Monoclinic Sr6Te4SSe from first principles

This crystal was modelled from Sr6S5Se (C2/m) by replacing 80% of the S by Te in an ordered pattern.

Structure relaxed by HSE06 in the program VASP. Relaxed separately: r2SCAN (VASP), the machine-learned potential MACE-MPA-0 and PBEsol (GPAW).

Computing times, on virtual CPUs of a shared Intel Xeon server
Method | k-points | One run
HSE06 (VASP) | 2×2×2 | not given
PBEsol (GPAW) | 4×4×4 | 5 min on 2 CPUs
r2SCAN (VASP) | 4×4×4 | not given
HSE12s (VASP) | 2×2×2 | not given
MACE-MPA-0 | n/a | under 1 s on 1 CPU
One run is the wall time to compute the 12-atom cell from scratch, at fixed geometry with those k-points, plus any analysis of its bands, orbitals and charges, which differs between methods. Semilocal runs correct the energies, forces and stresses of HSE06 (VASP) for a coarse k-mesh, and a single run's time leaves them out.

Spin-orbit coupling is left out of the properties listed below, though the crystal holds Te. The formation energy's elemental references include the S8 molecule. The HSE06 k-mesh is coarse, which can put its gap about 0.05 eV off.

The crystal is monoclinic (C2/m). Its primitive cell in fractional coordinates:
a, b, c = 8.003, 8.003, 7.994 Å; α, β, γ = 99.85°, 99.85°, 120.07°
S 0.5 0.5 0.5
Te 0.6703 0.3297 0
Te 0.3297 0.6703 0
Te 0.831 0.169 0.5
Te 0.169 0.831 0.5
Se 0 0 0
Sr 0.2549 0.2549 0.7472
Sr 0.7451 0.7451 0.2528
Sr 0.8992 0.5927 0.7467
Sr 0.1008 0.4073 0.2533
Sr 0.4073 0.1008 0.2533
Sr 0.5927 0.8992 0.7467

Sr has 1 S at 3.10 to 3.22, 1 Se at 3.15 to 3.33 and 4 Te at 3.28 to 3.38 Å.

Property | HSE06 | r2SCAN | MACE-MPA-0 | PBEsol
Band gap (eV) | 2.49 | 2.14 | n/a | 1.57
Formation energy (eV/atom) | −2.029 | −2.134 | −1.857 | −1.834
Volume per atom (Å³) | 34.69 | 34.88 | 35.14 | 33.40
Bulk modulus (GPa) | n/a | n/a | 35 | n/a
Harmonic-mean hole mass (m_e) | n/a | 0.42 | n/a | 0.37

In HSE06 the gap is indirect; the valence edge is mainly Te p; the conduction edge is mainly Sr d.

At 0 K, MACE-MPA-0 finds no imaginary vibration at the zone centre. Its HSE06 energy of mixing from Sr6S5Se and Sr6Te5Se in the C2/m structure is +24 meV/atom.